Relaxed structures: NbSi2

Films of NbSi2 with (0001) faces were cut to different thicknesses. Each has the bulk's composition, and bare surfaces. The in-plane lattice was held at the bulk's, and all atoms relaxed.

NbSi2 (P6222), relaxed in PBEsol (GPAW):
{"group": "P6_222", "cell": {"a": 4.772, "c": 6.571}, "sites": [["Nb", "3d", 0, 0.5, "1/6"], ["Si", "6j", 0.1596, 0.3192, 0.5]]}

The (0001) surface of NbSi2 (P6222), 4.4 Å film, relaxed in PBEsol (GPAW):
6
Lattice="4.7719 0 0 -2.3859 4.1326 0 0 0 15.1889" pbc="T T F"
Si 1.101 0.742 6.428
Si 1.284 3.391 6.428
Nb -1.193 2.066 6.683
Nb 2.386 0 8.506
Si 0.092 1.325 8.76
Si 2.294 2.808 8.76

The (0001) surface of NbSi2 (P6222), 6.6 Å film, relaxed in PBEsol (GPAW):
9
Lattice="4.7719 0 0 -2.3859 4.1326 0 0 0 17.3778" pbc="T T F"
Si 1.191 0.719 6.463
Si 1.195 3.414 6.463
Nb -1.193 2.066 6.564
Nb 2.386 0 8.689
Si 0 1.31 8.689
Si 2.386 2.823 8.689
Nb 1.193 2.066 10.814
Si 3.581 0.719 10.915
Si -1.195 3.414 10.915

The (0001) surface of NbSi2 (P6222), 8.8 Å film, relaxed in PBEsol (GPAW):
12
Lattice="4.7719 0 0 -2.3859 4.1326 0 0 0 19.5667" pbc="T T F"
Si 1.21 0.708 6.482
Nb -1.193 2.066 6.532
Si 1.176 3.425 6.482
Nb 2.386 0 8.732
Si -0.027 1.319 8.663
Si 2.413 2.813 8.663
Nb 1.193 2.066 10.835
Si 3.643 0.683 10.904
Si -1.257 3.45 10.904
Nb -1.193 2.066 13.034
Si 1.218 0.694 13.084
Si 1.168 3.439 13.084

The (0001) surface of NbSi2 (P6222), 10.9 Å film, relaxed in PBEsol (GPAW):
15
Lattice="4.7719 0 0 -2.3859 4.1326 0 0 0 21.7556" pbc="T T F"
Si 1.213 0.705 6.461
Nb -1.193 2.066 6.535
Si 1.173 3.427 6.461
Nb 2.386 0 8.709
Si -0.016 1.32 8.663
Si 2.402 2.812 8.663
Si 3.625 0.662 10.878
Nb 1.193 2.066 10.878
Si -1.239 3.471 10.878
Nb -1.193 2.066 13.047
Si 1.151 0.646 13.093
Si 1.235 3.486 13.093
Nb 2.386 0 15.22
Si 0.004 1.403 15.295
Si 2.382 2.729 15.295
